Computed properties of Cs2Rb2K4PdPt3Te8 (P1)

Cs2Rb2K4PdPt3Te8 was built from RbKPtTe2 (Imm2) by replacing 50% of the Rb by Cs in an ordered pattern, then replacing 25% of the Pt by Pd in an ordered pattern.

Method
HSE06: hybrid DFT (our DFT code), gave the structure
r2SCAN: meta-GGA DFT (our DFT code), relaxed for itself

Computing times, on virtual CPUs of a shared AMD EPYC server
Method | k-points | One run
HSE06 (our DFT code) | 3×3×3 | 2.5 min on 8 CPUs
r2SCAN (our DFT code) | 3×3×3 | 4.5 min on 2 CPUs
SCAN+rVV10 (VASP) | 3×3×3 | not given
One run is the wall time to compute the 20-atom cell from scratch, at fixed geometry with those k-points, plus any analysis of its bands, orbitals and charges, which differs between methods.

Spin-orbit coupling is left out of the properties listed below, though the crystal holds Pt and Te.

Structure
Triclinic, P1 (No. 1), with a = 9.043 Å, b = 9.065 Å, c = 9.123 Å, α = 83.7°, β = 83.6°, γ = 72.8°
K (0.592, 0.404, 0.002), (0.094, 0.907, 0.500), (0.842, 0.661, 0.749), (0.338, 0.160, 0.250)
Cs (0.994, 0.005, 0.000), (0.495, 0.506, 0.500)
Rb (0.247, 0.256, 0.749), (0.746, 0.754, 0.250)
Te (0.356, 0.752, 0.157), (0.858, 0.253, 0.656), (0.595, 0.007, 0.910), (0.096, 0.506, 0.410), (0.494, 0.905, 0.590), (0.993, 0.404, 0.090), (0.748, 0.142, 0.344), (0.247, 0.642, 0.844)
Pd (0.422, 0.826, 0.872)
Pt (0.923, 0.325, 0.372), (0.675, 0.078, 0.628), (0.174, 0.576, 0.128)

Properties
Property | Method and value
Band gap (eV) | HSE06 gives 1.48, r2SCAN gives 1.05
Formation energy (eV/atom) | HSE06 gives −0.962, r2SCAN gives −0.954
Volume per atom (Å³) | HSE06 gives 35.39, r2SCAN gives 35.21

In HSE06 the gap is indirect. The hybrid RS-DDH in our DFT code has no result, as it needs a permittivity, and no sound one was reached.

Stability
At 0 K, the machine-learned potential MACE-MPA-0 finds no imaginary vibration at the zone centre.